Computed properties of Ag2NiSn (P4/mmm)

This crystal was modelled from Cu2NiSn (P4/mmm) by replacing Cu by Ag.

PBEsol: plane-wave DFT (our DFT code), gave the structure
MACE-MPA-0: machine-learned potential, relaxed for itself

Computing times, on virtual CPUs of a shared AMD EPYC server
Method | k-points | One run
PBEsol (our DFT code) | 11×11×10 | 32 s on 1 CPU
r2SCAN (our DFT code) | 11×11×10 | 38 s on 1 CPU
MS-B86bl (VASP) | 11×11×10 | not given
HSE06 (our DFT code) | 9×9×8 | 96 s on 4 CPUs
HSE12s (our DFT code) | 9×9×8 | 1.7 min on 4 CPUs
MACE-MPA-0 | n/a | under 1 s on 1 CPU
One run is the wall time to compute the 4-atom cell from scratch, at fixed geometry with those k-points, plus any analysis of its bands, orbitals and charges, which differs between methods.

The properties listed below are for a state with no moment on Ni. The plasma energy is the unscreened one, from the bands' slopes on the Fermi surface, which was sampled on a fine grid of its own, and not on the k-mesh. It is not the plasmon's energy, which is shifted by transitions between bands. Among metals that have been measured, Drude fits to optical data mostly come within 10% of such values for simple and noble metals. They are up to about 40% lower for transition metals and their compounds, and lower still for strongly correlated ones. The mean over directions is a root mean square. The product ρλ of resistivity and mean free path follows from the Fermi surface alone, which was sampled on a fine grid of its own, and not on the k-mesh. It assumes one mean free path λ for all electrons, and gives neither ρ nor λ by itself. The smaller it is, the less resistivity a thin film's or wire's surfaces add. As a guide to real films it is rough: among metals that have been measured, fits to resistivity against thickness match it for some, and are larger for most, at times tenfold. The mean over directions is a harmonic one.

data_Ag2NiSn
_symmetry_space_group_name_H-M 'P4/mmm'
_symmetry_Int_Tables_number 123
_cell_length_a 3.881
_cell_length_b 3.881
_cell_length_c 4.288
_cell_angle_alpha 90
_cell_angle_beta 90
_cell_angle_gamma 90
loop_
_atom_site_label
_atom_site_fract_x
_atom_site_fract_y
_atom_site_fract_z
Ni1 0 0 0
Ag1 0 0.5 0.5
Sn1 0.5 0.5 0

Property | Method and value
Formation energy (eV/atom) | PBEsol gives 0.029, MACE-MPA-0 gives 0.059
Volume per atom (Å³) | PBEsol gives 16.15, MACE-MPA-0 gives 17.23
Drude plasma energy (mean over directions), in eV | PBEsol gives 6.55
Resistivity times mean free path, ρλ (mean over directions), in 10⁻¹⁶ Ω m² | PBEsol gives 8.74

It has no band gap in PBEsol. It has none in HSE06 or HSE12s either. Local-orbital BLYP in the program SIESTA disagrees on the formation energy, giving 0.238 eV/atom.

At 0 K, PBEsol finds an imaginary vibration in a supercell of 256 atoms, which may only come from too few k-points, though PBEsol in the program VASP finds no imaginary vibration at the zone centre. In PBEsol it is unstable against its elements.